Relaxed structures: NiO

Films of NiO with (110) faces were cut to different thicknesses. Each has the bulk's composition, and bare surfaces. The in-plane lattice was held at the bulk's, and all atoms relaxed.

The (110) surface of NiO (Fm-3m), 4.4 Å film, spin-polarized, not the ground state, relaxed in PBEsol (VASP):
6
Lattice="2.9079 0 0 0 4.1124 0 0 0 15.9079" pbc="T T F"
Ni 1.454 2.056 6.595
O 1.454 0 6.707
Ni 0 0 7.954
O 0 2.056 7.954
O 1.454 0 9.2
Ni 1.454 2.056 9.313

The (110) surface of NiO (Fm-3m), 5.8 Å film, spin-polarized, not the ground state, relaxed in PBEsol (VASP):
8
Lattice="2.9079 0 0 0 4.1124 0 0 0 17.3619" pbc="T T F"
Ni 1.454 2.056 6.558
O 1.454 0 6.65
Ni 0 0 7.906
O 0 2.056 8.083
O 1.454 0 9.279
Ni 1.454 2.056 9.456
O 0 2.056 10.712
Ni 0 0 10.803

The (110) surface of NiO (Fm-3m), 7.3 Å film, spin-polarized, not the ground state, relaxed in PBEsol (VASP) (doubtful):
10
Lattice="2.9079 0 0 0 4.1124 0 0 0 18.8158" pbc="T T F"
Ni 1.454 2.056 6.568
O 1.454 0 6.664
Ni 0 0 7.911
O 0 2.056 8.009
O 1.454 0 9.408
Ni 1.454 2.056 9.408
O 0 2.056 10.807
Ni 0 0 10.905
O 1.454 0 12.152
Ni 1.454 2.056 12.248

The (110) surface of NiO (Fm-3m), 8.7 Å film, spin-polarized, not the ground state, relaxed in PBEsol (VASP):
12
Lattice="2.9079 0 0 0 4.1124 0 0 0 20.2698" pbc="T T F"
Ni 1.454 2.056 6.566
O 1.454 0 6.655
Ni 0 0 7.888
O 0 2.056 7.999
O 1.454 0 9.365
Ni 1.454 2.056 9.412
Ni 0 0 10.858
O 0 2.056 10.905
O 1.454 0 12.271
Ni 1.454 2.056 12.382
O 0 2.056 13.614
Ni 0 0 13.703
